CuC2As3 (Cmcm)

This crystal was built from CuC2N3 (Cmcm) by replacing N by As.

How was it computed?
rVV10: plane-wave DFT (our DFT code), gave the structure
HSE06+D3(BJ): hybrid DFT (our DFT code), relaxed for itself

Computing times, on virtual CPUs of a shared AMD EPYC server
Method | k-points | One run
rVV10 (our DFT code) | 9×9×2 | 61 s on 1 CPU
r2SCAN+D3(BJ) (our DFT code) | 9×9×2 | 60 s on 1 CPU
TASK (VASP) | 9×9×2 | not given
HSE06+D3(BJ) (our DFT code) | 9×9×2 | 2.8 min on 6 CPUs
One run is the wall time to compute the 12-atom cell from scratch, at fixed geometry with those k-points, plus any analysis of its bands, orbitals and charges, which differs between methods.

An atom moved by 4.0 Å as the cell relaxed, so its bonds may not be those that it was built with. The cell's proportions changed by 40% as it relaxed. A machine-learned potential finds that this structure, once disturbed, distorts and gains at least 114 meV per atom. rVV10: This metal's shear constants change too much with the k-mesh or smearing to give. The formation energy's elemental references include diamond-cubic C. HSE06+D3(BJ) (our DFT code): In tests on layered crystals, this functional made a layer's own lattice about 1% too small, and put the layers about 3% too close. HSE06+D3(BJ) tends to make a metal's bands too wide and its moments too large, so a GGA is often nearer to measurement. The density of states is a broadened average over interpolated bands, and can be 20% or more from the value at the Fermi level itself. The geometry comes from the rVV10 functional, which tends to make lattice constants too large, by up to about 3%.

What does the calculation predict?
Property | rVV10 | HSE06+D3(BJ)
Formation energy (eV/atom) | 0.984 | 1.063
Volume per atom (Å³) | 16.79 | 15.02
Density of states within 0.4 eV of E_F (states/eV per atom) | 0.34 | 0.23
Highest phonon at Γ (cm⁻¹) | 900 | 1029

It has no band gap in rVV10, and the states at the Fermi level are mainly As p and C p. It has none in HSE06+D3(BJ) either.

What is known of its stability?
At 0 K, rVV10 finds a vibration that is very soft or unstable. In rVV10 it is unstable against its elements.

Where are the atoms?
The crystal is orthorhombic (Cmcm). Its primitive cell in extended XYZ format, in Å:
12
Lattice="1.5104 -3.6229 0 1.5104 3.6229 0 0 0 18.4139" pbc="T T T"
C 1.51 -1.291 12.507
C 1.51 1.291 5.907
C 1.51 1.291 3.3
C 1.51 -1.291 15.113
As 1.51 2.331 13.81
As 1.51 -2.331 4.603
As 1.51 -1.491 10.687
As 1.51 1.491 7.727
As 1.51 1.491 1.48
As 1.51 -1.491 16.934
Cu 0 0 9.207
Cu 0 0 0